Computed properties of Re3Se2Te4 (P3m1)

This crystal was modelled from Mo3Se2Te4 (P3m1) by replacing Mo by Re.

How was it computed?
VASP relaxed the cell in r2SCAN+D3(BJ), with PBE PAW potentials (Se, Te, Re), a 500 eV cutoff, Gaussian smearing of 0.1 eV. That geometry also served for LDA (GPAW). A copy was also relaxed with rev-vdW-DF2 (VASP).

Computing times, on virtual CPUs of a shared AMD EPYC server
Method | k-points | One run
r2SCAN+D3(BJ) (VASP) | 11×11×2 | not given
r2SCAN+D3(BJ) (GPAW) | 11×11×2 | 3 min on 8 CPUs
rev-vdW-DF2 (VASP) | 11×11×2 | not given
LDA (GPAW) | 11×11×2 | 3.7 min on 2 CPUs
SCAN (VASP) | 11×11×2 | not given
MS0 (VASP) | 11×11×2 | not given
One run is the wall time to compute the 9-atom cell from scratch, at fixed geometry with those k-points, plus any analysis of its bands, orbitals and charges, which differs between methods.

A machine-learned potential finds that this structure, once disturbed, distorts and gains at least 99 meV per atom. The density of states is a broadened average over interpolated bands, and can be 20% or more from the value at the Fermi level itself.

Where are the atoms?
The crystal is trigonal, P3m1 (No. 156), with a = 3.575 Å, c = 20.333 Å. Its sites are Se 1b (1/3, 2/3, 0.2771), 1b (1/3, 2/3, 0.4231); Re 1a (0, 0, 0.9991), 1a (0, 0, 0.3501), 1b (1/3, 2/3, 0.6664); Te 1a (0, 0, 0.5829), 1a (0, 0, 3/4), 1b (1/3, 2/3, 0.0824), 1b (1/3, 2/3, 0.9155).

What does the calculation predict?
Property | Method and value
Formation energy (eV/atom) | r2SCAN+D3(BJ) gives 0.101, rev-vdW-DF2 gives 0.152
Volume per atom (Å³) | r2SCAN+D3(BJ) gives 25.00, rev-vdW-DF2 gives 24.69
Density of states at E_F (states/eV per atom) | r2SCAN+D3(BJ) gives 0.85, rev-vdW-DF2 gives 1.01, LDA gives 0.93

It has no band gap in r2SCAN+D3(BJ), and the states at the Fermi level are mainly Re d. The hybrid HSE06+D3(BJ) in the program VASP has no result, as it failed a test of convergence.

What is known of its stability?
In r2SCAN+D3(BJ) it is unstable against its elements.